Orthorhombic La2MnCoSiGe from first principles

La2MnCoSiGe was built from La2MnCoSi2 (P-4m2; itself made from LaFeSi by substitution) by making a 1 + 1 superlattice of Si and Ge (100) planes.

PBEsol: plane-wave DFT (VASP), gave the structure
SevenNet-l3i5: machine-learned potential, relaxed for itself

Computing times, on virtual CPUs of a shared server
Method | k-points | One run
PBEsol (VASP) | 9×9×5 | 3.2 min on 8 CPUs
SevenNet-l3i5 | n/a | under 1 s on 1 CPU
One run is the wall time to compute the 6-atom cell from scratch, at fixed geometry with those k-points, plus any analysis of its bands, orbitals and charges, which differs between methods.

The density of states is a broadened average over interpolated bands, and can be 20% or more from the value at the Fermi level itself. The formation energy's elemental references include antiferromagnetic fcc Mn. The spins were started parallel, and another order may lie lower. The k-mesh alone can make changes of about 3% in the density of states, so its trend here is hardly resolved. A review of the runs doubts the density of states, as the average over energy may be far from the value at the Fermi level itself, and can even change the other way.

The crystal is orthorhombic (Pmm2). Its primitive cell in fractional coordinates:
a, b, c = 4.103, 4.105, 6.986 Å; α, β, γ = 90°, 90°, 90°
Ge 0 0.5 0.8267
Si 0.5 0 0.1634
Mn 0.5 0.5 0.0041
Co 0 0 0.0053
La 0 0.5 0.3126
La 0.5 0 0.6879

At 0 K, SevenNet-l3i5 finds no imaginary vibration in a supercell of 24 atoms.

Property | PBEsol | SevenNet-l3i5
Formation energy (eV/atom) | −0.588 | −0.581
Spin moment per atom (μB) | 0.09 | n/a
Volume per atom (Å³) | 19.61 | 20.59
Bulk modulus (GPa) | n/a | 57
Density of states within 0.4 eV of E_F (states/eV per atom) | 0.87 | n/a

It has no band gap in PBEsol.